Relaxed structures: MnWO4

In MnWO4, the spins of the Mn atoms were started parallel, alternating in sign from one plane of Mn to the next, or absent. The atoms, the lattice and the sizes of the moments relaxed in each state.

MnWO4 (P2/c), spins ferromagnetic, relaxed in PBEsol (VASP):
{"group": "P2/c", "cell": {"a": 4.733, "b": 5.712, "c": 4.983, "beta": 91.16}, "sites": [["Mn", "2f", 0.5, 0.3254, 0.25], ["O", "4g", 0.2156, 0.1066, 0.4362], ["O", "4g", 0.2584, 0.3758, 0.8999], ["W", "2e", 0, 0.1767, 0.75]]}

MnWO4 (P2/c), spins alternating (001) planes, relaxed in PBEsol (VASP):
{"group": "P2/c", "cell": {"a": 4.715, "b": 5.694, "c": 4.978, "beta": 90.91}, "sites": [["Mn", "2f", 0.5, 0.3326, 0.75], ["O", "4g", 0.2169, 0.1083, 0.9333], ["O", "4g", 0.2588, 0.3752, 0.3991], ["W", "2e", 0, 0.1743, 0.25]]}

MnWO4 (P2/c), no spin, relaxed in PBEsol (VASP):
{"group": "P2/c", "cell": {"a": 4.508, "b": 5.482, "c": 4.743, "beta": 90.62}, "sites": [["Mn", "2f", 0.5, 0.3834, 0.25], ["O", "4g", 0.2504, 0.1403, 0.4064], ["O", "4g", 0.2625, 0.3697, 0.9165], ["W", "2e", 0, 0.1348, 0.75]]}
